Relaxed structures: ScAlN2

The crystal structure of ScAlN2 at 9 GPa was changed from P4/mmm to I41/amd or Pna21. The composition was held, and the atoms and the lattice relaxed at 9 GPa within each structure's symmetry.

ScAlN2 (I41/amd), at 9 GPa, relaxed in PBE (VASP):
{"group": "I4_1/amd", "origin": 2, "cell": {"a": 4.333, "c": 8.323}, "sites": [["Al", "4b", 0, 0.25, 0.375], ["N", "8e", 0, 0.25, 0.1373], ["Sc", "4a", 0, 0.25, 0.875]]}

ScAlN2 (Pna21), at 9 GPa, relaxed in PBE (VASP):
{"group": "Pna2_1", "cell": {"a": 5.811, "b": 6.948, "c": 4.528}, "sites": [["Al", "4a", 0.075, 0.1274, 0.965], ["N", "4a", 0.0606, 0.1101, 0.3932], ["N", "4a", 0.0966, 0.6395, 0.4212], ["Sc", "4a", 0.091, 0.6253, 0.9425]]}
